Magnetic moments of CoV2P2O10 (P21/c)

The starting structure is Materials Project mp-18729.

Method
VASP relaxed the atoms and the lattice in PBE+U, with PBE PAW potentials (O, P, V_pv, Co), a 520 eV cutoff, Gaussian smearing of 0.05 eV, U = 3.25 eV on V d, U = 3.32 eV on Co d and 4×3×3 k-points along the computed cell's own vectors. r2SCAN was run once at that geometry, with no U, from the same starting spins. The spins are collinear and spin–orbit coupling is left out, so no moment has an orbital part. An atom's moment is the part within a sphere round it, so the atoms' moments needn't add up to the cell's. In a test, such moments on V to Ni lay typically 0.2 to 0.4 μB from measured ordered moments. In a test, a search of spin orders like the one below ended with antiparallel spins for three in four known antiferromagnets, and with parallel ones for seven in eight ferromagnets.

Computing times, on virtual CPUs of a shared Intel Xeon server
Method | k-points | Work | Runs | Total CPU time
PBE+U (VASP) | 4×3×3 | 1 cell of 30 atoms, relaxed | 14 | 33 h
r2SCAN (VASP) | 4×3×3 | 1 cell of 30 atoms, fixed geometry | 1 | 8.9 h
A total includes any relaxation, mostly from another method's geometry, and further runs for band edges, spin states, other properties or references, whose cells and meshes can differ.

The PBE+U formation energy is against the pure elements, each relaxed by the same method but with no U on V or Co. It includes the fitted corrections of Wang et al. (2021) that the Materials Project uses: −0.687 eV for each O, −1.700 eV for each V and −1.638 eV for each Co. In a test on known compounds, such values lay typically 0.05 eV per atom from measured enthalpies, and over 0.18 in one case of ten. It doesn't show whether the crystal is stable against other compounds.

Results
Property | Method and value
Net spin moment of the 30-atom cell | PBE+U gives 10.00 μB, r2SCAN gives 10.00 μB
Formation energy | PBE+U gives −2.487 eV/atom
Volume | PBE+U gives 11.79 Å³ per atom

In PBE+U the state given has parallel spins, and a gap at the computed k-points. Its spins started with sizes of 3 μB on V and 4 μB on Co. The crystal was first relaxed from a start with parallel spins, and two other patterns of signs were then tried at that geometry. The first state is the one given. The nearest other had antiparallel spins that don't cancel, with a net moment of 2.00 μB for this cell, and lay 10 meV per atom of Co or V above it. An order that wasn't tried may lie lower. The same was done from low starting moments on Co, which ended 56 meV per atom higher, with up to 0.9 μB on Co. The relaxation kept the symmetry of the atoms and their starting spins. Any distortions of under 0.02 Å were then averaged out.

Structure
The crystal is monoclinic (P21/c). Its 30-atom cell in extended XYZ format, in Å:
30
Lattice="6.4419 0 0.006 0 7.4498 0 -0.0187 0 7.3719" pbc="T T T"
O 0.39 5.601 0.896
O 2.849 5.651 4.762
O 1.645 3.794 7.026
O 4.996 3.757 5.204
O 4.778 3.655 0.352
O 3.575 1.799 2.616
O 1.654 7.38 3.34
O 4.953 4.968 2.875
O 2.858 5.524 1.076
O 6.034 1.848 6.482
O 1.47 2.481 4.503
O 1.418 0.032 5.86
O 4.944 6.206 6.561
O 4.769 0.069 4.037
O 3.565 1.926 6.302
O 5.006 7.418 1.518
O 1.427 3.693 2.174
O 6.043 1.876 2.796
O 1.479 1.243 0.817
O 0.38 5.573 4.582
P 4.819 0.909 2.755
P 1.613 4.634 0.937
P 4.81 2.815 6.441
P 1.604 6.54 4.623
V 4.782 5.379 1.212
V 1.642 2.071 6.166
V 4.772 5.796 4.897
V 1.651 1.654 2.48
Co 0 0 0
Co -0.009 3.725 3.686

Spin moments in μB, in the same order of atoms:
PBE+U: 0.02 0.00 0.01 0.03 0.01 0.00 0.01 −0.08 0.00 0.02 −0.08 0.03 −0.08 0.01 0.00 0.03 0.03 0.02 −0.08 0.02 0.01 0.01 0.01 0.01 1.09 1.09 1.09 1.09 2.72 2.72
r2SCAN: 0.03 0.01 0.01 0.04 0.01 0.01 0.01 −0.09 0.01 0.03 −0.09 0.04 −0.09 0.01 0.01 0.04 0.04 0.03 −0.09 0.03 0.01 0.01 0.01 0.01 1.08 1.08 1.08 1.08 2.67 2.67